Relaxed structures: NbCo4Cu

One point defect at a time was put into NbCo4Cu: Cu vacancy; Co-on-Cu antisite; Co-on-Nb antisite. The perfect cell has 24 atoms. Its lattice was held, and the atoms relaxed.

A neutral Cu vacancy in NbCo4Cu (F-43m), 24-atom cell, spin-polarized, relaxed in r2SCAN:
{"group": "P-43m", "cell": {"a": 6.632}, "sites": [["Co", "4e", 0.3752, 0.3752, 0.3752], ["Co", "12i", 0.1251, 0.1251, 0.3751], ["Cu", "3c", 0, 0.5, 0.5], ["Nb", "4e", 0.2499, 0.2499, 0.7501]]}

A neutral Cu vacancy in NbCo4Cu (F-43m), 24-atom cell, spin-polarized, relaxed in PBEsol:
{"group": "P-43m", "cell": {"a": 6.523}, "sites": [["Co", "4e", 0.3746, 0.3746, 0.3746], ["Co", "12i", 0.1259, 0.1259, 0.3753], ["Cu", "3c", 0, 0.5, 0.5], ["Nb", "4e", 0.2467, 0.2467, 0.7533]]}

A neutral Cu vacancy in NbCo4Cu (F-43m), 24-atom cell, spin-polarized, relaxed in r2SCAN+rVV10:
{"group": "P-43m", "cell": {"a": 6.609}, "sites": [["Co", "4e", 0.3752, 0.3752, 0.3752], ["Co", "12i", 0.1251, 0.1251, 0.375], ["Cu", "3c", 0, 0.5, 0.5], ["Nb", "4e", 0.2495, 0.2495, 0.7505]]}

A neutral Co-on-Cu antisite in NbCo4Cu (F-43m), 24-atom cell, spin-polarized, relaxed in r2SCAN:
{"group": "P-43m", "cell": {"a": 6.632}, "sites": [["Co", "1a", 0, 0, 0], ["Co", "4e", 0.3744, 0.3744, 0.3744], ["Co", "12i", 0.1246, 0.1246, 0.3743], ["Cu", "3c", 0, 0.5, 0.5], ["Nb", "4e", 0.2487, 0.2487, 0.7513]]}

A neutral Co-on-Cu antisite in NbCo4Cu (F-43m), 24-atom cell, spin-polarized, relaxed in PBEsol:
{"group": "P-43m", "cell": {"a": 6.523}, "sites": [["Co", "1a", 0, 0, 0], ["Co", "4e", 0.3737, 0.3737, 0.3737], ["Co", "12i", 0.1244, 0.1244, 0.3723], ["Cu", "3c", 0, 0.5, 0.5], ["Nb", "4e", 0.2474, 0.2474, 0.7526]]}

A neutral Co-on-Cu antisite in NbCo4Cu (F-43m), 24-atom cell, spin-polarized, relaxed in r2SCAN+rVV10:
{"group": "P-43m", "cell": {"a": 6.609}, "sites": [["Co", "1a", 0, 0, 0], ["Co", "4e", 0.3744, 0.3744, 0.3744], ["Co", "12i", 0.1246, 0.1246, 0.3743], ["Cu", "3c", 0, 0.5, 0.5], ["Nb", "4e", 0.2487, 0.2487, 0.7513]]}

A neutral Co-on-Nb antisite in NbCo4Cu (F-43m), 24-atom cell, spin-polarized, relaxed in r2SCAN:
{"group": "P-43m", "cell": {"a": 6.632}, "sites": [["Co", "1a", 0, 0, 0], ["Co", "4e", 0.3757, 0.3757, 0.6243], ["Co", "12i", 0.1233, 0.1233, 0.629], ["Cu", "4e", 0.2491, 0.2491, 0.2491], ["Nb", "3c", 0, 0.5, 0.5]]}

A neutral Co-on-Nb antisite in NbCo4Cu (F-43m), 24-atom cell, spin-polarized, relaxed in PBEsol:
{"group": "P-43m", "cell": {"a": 6.523}, "sites": [["Co", "1a", 0, 0, 0], ["Co", "4e", 0.3754, 0.3754, 0.6246], ["Co", "12i", 0.1229, 0.1229, 0.6279], ["Cu", "4e", 0.248, 0.248, 0.248], ["Nb", "3c", 0, 0.5, 0.5]]}

A neutral Co-on-Nb antisite in NbCo4Cu (F-43m), 24-atom cell, spin-polarized, relaxed in r2SCAN+rVV10:
{"group": "P-43m", "cell": {"a": 6.609}, "sites": [["Co", "1a", 0, 0, 0], ["Co", "4e", 0.3756, 0.3756, 0.6244], ["Co", "12i", 0.1232, 0.1232, 0.6291], ["Cu", "4e", 0.249, 0.249, 0.249], ["Nb", "3c", 0, 0.5, 0.5]]}
